Relaxed structures: Ti2Cu3Al

In Ti2Cu3Al, every Al atom was replaced by Ni, Ga or Ru. Each began in the structure of Ti2Cu3Al, and the atoms and the lattice relaxed within its symmetry.

Ti2Cu3Al (Cmmm), spin-polarized, relaxed in BEEF-vdW (VASP):
{"group": "Cmmm", "cell": {"a": 4.183, "b": 12.777, "c": 3.221}, "sites": [["Al", "2a", 0, 0, 0], ["Cu", "2c", 0, 0.5, 0.5], ["Cu", "4j", 0, 0.1548, 0.5], ["Ti", "4i", 0, 0.3284, 0]]}

Ti2Cu3Al (Cmmm), spin-polarized, relaxed in r2SCAN (our DFT code):
{"group": "Cmmm", "cell": {"a": 4.174, "b": 12.858, "c": 3.097}, "sites": [["Al", "2a", 0, 0, 0], ["Cu", "2c", 0, 0.5, 0.5], ["Cu", "4j", 0, 0.1508, 0.5], ["Ti", "4i", 0, 0.3261, 0]]}

Ti2Cu3Al (Cmmm), spin-polarized, relaxed in HSE06 (our DFT code) (doubtful):
{"group": "Cmmm", "cell": {"a": 4.205, "b": 12.923, "c": 3.117}, "sites": [["Al", "2a", 0, 0, 0], ["Cu", "2c", 0, 0.5, 0.5], ["Cu", "4j", 0, 0.1505, 0.5], ["Ti", "4i", 0, 0.3243, 0]]}

Ti2Cu3Al (Cmmm), spin-polarized, relaxed in HSE12s (our DFT code) (doubtful):
{"group": "Cmmm", "cell": {"a": 4.287, "b": 13.432, "c": 2.982}, "sites": [["Al", "2a", 0, 0, 0], ["Cu", "2c", 0, 0.5, 0.5], ["Cu", "4j", 0, 0.1454, 0.5], ["Ti", "4i", 0, 0.3182, 0]]}

Ti2Cu3Ni (Cmmm), relaxed in BEEF-vdW (VASP):
{"group": "Cmmm", "cell": {"a": 3.914, "b": 10.158, "c": 4.087}, "sites": [["Cu", "2c", 0, 0.5, 0.5], ["Cu", "4j", 0, 0.1647, 0.5], ["Ni", "2a", 0, 0, 0], ["Ti", "4i", 0, 0.3419, 0]]}

Ti2Cu3Ni (Cmmm), relaxed in r2SCAN (our DFT code):
{"group": "Cmmm", "cell": {"a": 3.849, "b": 10.098, "c": 3.992}, "sites": [["Cu", "2c", 0, 0.5, 0.5], ["Cu", "4j", 0, 0.1644, 0.5], ["Ni", "2a", 0, 0, 0], ["Ti", "4i", 0, 0.3419, 0]]}

Ti2Cu3Ni (Cmmm), relaxed in HSE06 (our DFT code):
{"group": "Cmmm", "cell": {"a": 3.912, "b": 9.833, "c": 4.109}, "sites": [["Cu", "2c", 0, 0.5, 0.5], ["Cu", "4j", 0, 0.1649, 0.5], ["Ni", "2a", 0, 0, 0], ["Ti", "4i", 0, 0.3429, 0]]}

Ti2Cu3Ga (Cmmm), spin-polarized, relaxed in BEEF-vdW (VASP):
{"group": "Cmmm", "cell": {"a": 3.946, "b": 11.859, "c": 3.722}, "sites": [["Cu", "2c", 0, 0.5, 0.5], ["Cu", "4j", 0, 0.1681, 0.5], ["Ga", "2a", 0, 0, 0], ["Ti", "4i", 0, 0.3344, 0]]}

Ti2Cu3Ga (Cmmm), spin-polarized, relaxed in r2SCAN (our DFT code) (doubtful):
{"group": "Cmmm", "cell": {"a": 3.931, "b": 11.646, "c": 3.646}, "sites": [["Cu", "2c", 0, 0.5, 0.5], ["Cu", "4j", 0, 0.1647, 0.5], ["Ga", "2a", 0, 0, 0], ["Ti", "4i", 0, 0.3337, 0]]}

Ti2Cu3Ga (Cmmm), spin-polarized, relaxed in HSE06 (our DFT code) (doubtful):
{"group": "Cmmm", "cell": {"a": 3.992, "b": 11.548, "c": 3.713}, "sites": [["Cu", "2c", 0, 0.5, 0.5], ["Cu", "4j", 0, 0.1637, 0.5], ["Ga", "2a", 0, 0, 0], ["Ti", "4i", 0, 0.3324, 0]]}

Ti2Cu3Ru (Cmmm), relaxed in BEEF-vdW (VASP):
{"group": "Cmmm", "cell": {"a": 3.653, "b": 11.237, "c": 4.066}, "sites": [["Cu", "2c", 0, 0.5, 0.5], ["Cu", "4j", 0, 0.1684, 0.5], ["Ru", "2a", 0, 0, 0], ["Ti", "4i", 0, 0.3458, 0]]}

Ti2Cu3Ru (Cmmm), relaxed in r2SCAN (our DFT code):
{"group": "Cmmm", "cell": {"a": 3.619, "b": 11.097, "c": 3.995}, "sites": [["Cu", "2c", 0, 0.5, 0.5], ["Cu", "4j", 0, 0.1685, 0.5], ["Ru", "2a", 0, 0, 0], ["Ti", "4i", 0, 0.3464, 0]]}

Ti2Cu3Ru (Cmmm), relaxed in HSE06 (our DFT code):
{"group": "Cmmm", "cell": {"a": 3.594, "b": 11.115, "c": 4.067}, "sites": [["Cu", "2c", 0, 0.5, 0.5], ["Cu", "4j", 0, 0.1686, 0.5], ["Ru", "2a", 0, 0, 0], ["Ti", "4i", 0, 0.3486, 0]]}

Ti2Cu3Ru (Cmmm), relaxed in HSE12s (our DFT code):
{"group": "Cmmm", "cell": {"a": 3.569, "b": 11.125, "c": 4.103}, "sites": [["Cu", "2c", 0, 0.5, 0.5], ["Cu", "4j", 0, 0.1685, 0.5], ["Ru", "2a", 0, 0, 0], ["Ti", "4i", 0, 0.3494, 0]]}

Ti2Cu3Ni (Cmmm), held on the lattice of Ti2Cu3Al, spin-polarized, relaxed in PBEsol (our DFT code):
{"group": "Cmmm", "cell": {"a": 4.116, "b": 12.641, "c": 3.139}, "sites": [["Cu", "2c", 0, 0.5, 0.5], ["Cu", "4j", 0, 0.1465, 0.5], ["Ni", "2a", 0, 0, 0], ["Ti", "4i", 0, 0.3294, 0]]}

Ti2Cu3Ni (Cmmm), held on the lattice of Ti2Cu3Al, spin-polarized, relaxed in BEEF-vdW (VASP):
{"group": "Cmmm", "cell": {"a": 4.184, "b": 12.78, "c": 3.22}, "sites": [["Cu", "2c", 0, 0.5, 0.5], ["Cu", "4j", 0, 0.1483, 0.5], ["Ni", "2a", 0, 0, 0], ["Ti", "4i", 0, 0.3282, 0]]}

Ti2Cu3Ni (Cmmm), held on the lattice of Ti2Cu3Al, spin-polarized, relaxed in r2SCAN (our DFT code) (doubtful):
{"group": "Cmmm", "cell": {"a": 4.174, "b": 12.858, "c": 3.097}, "sites": [["Cu", "2c", 0, 0.5, 0.5], ["Cu", "4j", 0, 0.1437, 0.5], ["Ni", "2a", 0, 0, 0], ["Ti", "4i", 0, 0.3263, 0]]}

Ti2Cu3Ni (Cmmm), held on the lattice of Ti2Cu3Al, spin-polarized, relaxed in HSE06 (our DFT code) (doubtful):
{"group": "Cmmm", "cell": {"a": 4.205, "b": 12.923, "c": 3.116}, "sites": [["Cu", "2c", 0, 0.5, 0.5], ["Cu", "4j", 0, 0.1464, 0.5], ["Ni", "2a", 0, 0, 0], ["Ti", "4i", 0, 0.3258, 0]]}

Ti2Cu3Ni (Cmmm), held on the lattice of Ti2Cu3Al, spin-polarized, relaxed in HSE12s (our DFT code) (doubtful):
{"group": "Cmmm", "cell": {"a": 4.287, "b": 13.426, "c": 2.983}, "sites": [["Cu", "2c", 0, 0.5, 0.5], ["Cu", "4j", 0, 0.1459, 0.5], ["Ni", "2a", 0, 0, 0], ["Ti", "4i", 0, 0.3194, 0]]}
